Relaxed structures: NaAgCl2

In NaAgCl2, every Cl atom was replaced by F or Br. Each began in the structure of NaAgCl2, and the atoms and the lattice relaxed within its symmetry.

NaAgCl2 (P4/mmm), relaxed in BLYP (SIESTA):
{"group": "P4/mmm", "cell": {"a": 4.086, "c": 5.759}, "sites": [["Ag", "1d", 0.5, 0.5, 0.5], ["Cl", "1b", 0, 0, 0.5], ["Cl", "1c", 0.5, 0.5, 0], ["Na", "1a", 0, 0, 0]]}

NaAgF2 (P4/mmm), relaxed in BLYP (SIESTA):
{"group": "P4/mmm", "cell": {"a": 3.534, "c": 4.941}, "sites": [["Ag", "1d", 0.5, 0.5, 0.5], ["F", "1b", 0, 0, 0.5], ["F", "1c", 0.5, 0.5, 0], ["Na", "1a", 0, 0, 0]]}

NaAgBr2 (P4/mmm), relaxed in BLYP (SIESTA):
{"group": "P4/mmm", "cell": {"a": 4.296, "c": 6.056}, "sites": [["Ag", "1d", 0.5, 0.5, 0.5], ["Br", "1b", 0, 0, 0.5], ["Br", "1c", 0.5, 0.5, 0], ["Na", "1a", 0, 0, 0]]}

NaAgBr2 (P4/mmm), held on the lattice of NaAgCl2, relaxed in PBEsol (VASP):
{"group": "P4/mmm", "cell": {"a": 3.893, "c": 5.489}, "sites": [["Ag", "1d", 0.5, 0.5, 0.5], ["Br", "1b", 0, 0, 0.5], ["Br", "1c", 0.5, 0.5, 0], ["Na", "1a", 0, 0, 0]]}

NaAgBr2 (P4/mmm), held on the lattice of NaAgCl2, relaxed in BLYP (SIESTA):
{"group": "P4/mmm", "cell": {"a": 4.086, "c": 5.759}, "sites": [["Ag", "1d", 0.5, 0.5, 0.5], ["Br", "1b", 0, 0, 0.5], ["Br", "1c", 0.5, 0.5, 0], ["Na", "1a", 0, 0, 0]]}
